Sr2RuGa (R3m)

The starting structure is a calculated one from the Alexandria database (agm005731539).

Method
r2SCAN: meta-GGA DFT (our DFT code), gave the structure
PBEsol: plane-wave DFT (our DFT code), relaxed for itself

Computing times, on virtual CPUs of a shared AMD EPYC server
Method | k-points | One run
r2SCAN (our DFT code) | 10×10×10 | 93 s on 1 CPU
PBEsol (our DFT code) | 10×10×10 | 56 s on 1 CPU
r2SCAN+SOC (our DFT code) | 10×10×10 | 2.3 min on 2 CPUs
HSE06 (our DFT code) | 8×8×8 | 95 s on 6 CPUs
PBEsol+DMFT (w2dynamics) | 10×10×10 | not given
One run is the wall time to compute the 4-atom cell from scratch, at fixed geometry with those k-points, plus any analysis of its bands, orbitals and charges, which differs between methods. DMFT's k-points and times are for primitive cells, which can have fewer atoms, and one run covers its bands and all the iterations of its loop.

The plasma energy is the unscreened one, from the bands' slopes on the Fermi surface, which was sampled on a fine grid of its own, and not on the k-mesh. It is not the plasmon's energy, which is shifted by transitions between bands. Among metals that have been measured, Drude fits to optical data mostly come within 10% of such values for simple and noble metals. They are up to about 40% lower for transition metals and their compounds, and lower still for strongly correlated ones. The mean over directions is a root mean square. The resistivity is only the part that phonons cause in a perfect, ordered crystal, by the Boltzmann equation with harmonic phonons and no thermal expansion. In tests, half of 74 compounds measured 1.1 to 2 times r2SCAN's value, or 1.2 to 2.1 times PBEsol's, in part from their defects. A quarter measured more, carbides often several times as much, and a few about a third less than was computed. The mean over directions is the inverse of the mean conductivity, and is near a polycrystal's value.

Structure
The crystal is trigonal (R3m). Its primitive cell in extended XYZ format, in Å:
4
Lattice="-4.2838 0 0 2.1419 -3.7099 0 2.1419 1.2366 8.3062" pbc="T T T"
Ga 0 0 6.186
Sr 0 -2.473 8.284
Sr 0 -2.473 4.088
Ru 2.142 -1.237 6.189

Properties
Formation energy (eV/atom): r2SCAN gives −0.231, PBEsol gives −0.165
Volume per atom (Å³): r2SCAN gives 33.00, PBEsol gives 31.73
Resistivity from phonons at 300 K (mean over directions), in μΩ cm: r2SCAN gives 24.2, PBEsol gives 31.4
Drude plasma energy (mean over directions), in eV: r2SCAN gives 3.77, PBEsol gives 3.51

It has no band gap in r2SCAN. It has none in HSE06 either. GAM in the program VASP disagrees on the formation energy, giving 0.105 eV/atom. Dynamical mean-field theory (PBEsol+DMFT in w2dynamics; U = 4.7 eV and J = 0.62 eV on Ru d) describes the paramagnet at 600 K. Such results depend on U and J. The paramagnet is a Fermi liquid. It has a mass enhancement of 1.1 and no large unscreened d moment.

Stability
At 0 K, r2SCAN finds no imaginary vibration in a supercell of 256 atoms.